Relaxed structures: K2OsBr6

Films of K2OsBr6 with (001) faces were cut to different thicknesses. Each has the bulk's composition, and bare surfaces. Indices refer to the conventional cell of the ordered crystal (C2/m). The in-plane lattice was held at the bulk's, and all atoms relaxed.

The (001) surface of K2OsBr6 (C2/m), 5.9 Å film, spin-polarized, relaxed in HSE06:
9
Lattice="7.3448 0.1162 0 -3.5385 6.4372 0 0 0 16.3919" pbc="T T F"
Br 1.929 3.262 6.622
Br 3.649 0.224 6.815
Br 5.42 3.273 6.815
K 7.177 0.214 7.094
Os 3.57 2.308 8.196
K -0.036 4.403 9.298
Br 1.721 1.344 9.577
Br 3.492 4.393 9.577
Br 5.212 1.355 9.77

The (001) surface of K2OsBr6 (C2/m), 5.9 Å film, spin-polarized, relaxed in PBEsol:
9
Lattice="7.1767 -0.0005 0 -3.5566 6.2334 0 0 0 16.3919" pbc="T T F"
Br 1.719 3.169 6.745
Br 3.453 0.143 6.759
Br 5.207 3.163 6.759
K 7.029 0.085 7.064
Os 3.454 2.161 8.196
K -0.12 4.238 9.328
Br 1.702 1.16 9.633
Br 5.189 1.154 9.646
Br 3.456 4.18 9.633

The (001) surface of K2OsBr6 (C2/m), 5.9 Å film, spin-polarized, relaxed in r2SCAN:
9
Lattice="7.2271 0.112 0 -3.4839 6.3329 0 0 0 16.3919" pbc="T T F"
Br 1.823 3.251 6.666
Br 3.548 0.203 6.778
Br 5.325 3.262 6.778
K 7.086 0.194 7.066
Os 3.513 2.269 8.196
K -0.061 4.345 9.326
Br 1.7 1.276 9.614
Br 3.477 4.336 9.614
Br 5.202 1.288 9.726

The (001) surface of K2OsBr6 (C2/m), 17.8 Å film, spin-polarized, relaxed in HSE06:
27
Lattice="7.3448 0.1162 0 -3.5385 6.4372 0 0 0 28.2826" pbc="T T F"
Br 2.18 3.116 6.275
Br 3.869 0.077 6.746
Br 5.657 3.155 6.746
K 7.312 0.135 6.846
Os 3.689 2.239 7.984
Br 1.756 1.341 9.302
Br 3.512 4.364 9.302
K 0.012 4.375 9.494
Br 5.218 1.351 9.722
Br -1.658 5.345 12.343
K 3.522 2.336 12.604
Br 0.026 2.327 12.928
Br 1.798 5.378 12.928
Os -0.204 4.5 14.141
Br 3.105 0.237 15.355
Br 5.139 3.739 15.355
K 6.953 0.344 15.678
Br 1.25 3.656 15.94
Br 5.257 1.329 18.561
K -0.419 4.626 18.788
Br 1.375 1.223 18.981
Br 3.425 4.754 18.981
Os 6.786 0.441 20.298
K 3.163 2.545 21.437
Br -0.738 2.487 21.537
Br 1.28 5.962 21.537
Br -2.588 5.885 22.008

The (001) surface of K2OsBr6 (C2/m), 17.8 Å film, spin-polarized, relaxed in PBEsol:
27
Lattice="7.1767 -0.0005 0 -3.5566 6.2334 0 0 0 28.2826" pbc="T T F"
Br 1.681 3.191 6.65
Br 3.415 0.151 6.829
Br 5.181 3.192 6.829
K 6.895 0.163 7.04
Os 3.354 2.22 8.183
Br 1.544 1.265 9.58
K -0.2 4.284 9.596
Br 3.287 4.265 9.58
Br 5.022 1.251 9.747
Br -1.821 5.225 12.448
K 3.374 2.208 12.614
Br -0.109 2.21 12.862
Br 1.647 5.233 12.862
Os -0.268 4.323 14.141
Br 3.13 0.204 15.42
Br 4.994 3.413 15.42
K 6.823 0.205 15.668
Br 1.285 3.421 15.834
Br 5.175 1.162 18.536
Br 1.477 1.149 18.703
K -0.336 4.363 18.686
Br 3.354 4.381 18.703
Os 6.844 0.193 20.1
K 3.303 2.249 21.243
Br -0.395 2.262 21.454
Br 1.46 5.455 21.454
Br -2.217 5.456 21.633

The (001) surface of K2OsBr6 (C2/m), 17.8 Å film, spin-polarized, relaxed in r2SCAN:
27
Lattice="7.2271 0.112 0 -3.4839 6.3329 0 0 0 28.2826" pbc="T T F"
Br 2.076 3.104 6.345
Br -1.659 3.034 6.777
Br 0.286 6.383 6.777
K 7.223 0.114 6.867
Os 3.617 2.209 8.04
Br 1.698 1.299 9.385
Br 3.456 4.326 9.385
K -0.02 4.321 9.561
Br 5.179 1.301 9.755
Br -1.688 5.29 12.359
K 3.493 2.281 12.582
Br 0.01 2.257 12.903
Br 1.787 5.318 12.903
Os -0.202 4.427 14.141
Br 3.07 0.264 15.38
Br 5.036 3.648 15.38
K 6.814 0.352 15.7
Br 1.284 3.564 15.924
Br 5.128 1.331 18.528
K -0.384 4.533 18.722
Br 1.382 1.221 18.898
Br 3.367 4.639 18.898
Os 6.69 0.424 20.243
K 3.084 2.518 21.416
Br -0.69 2.471 21.505
Br 1.255 5.82 21.505
Br -2.48 5.75 21.937
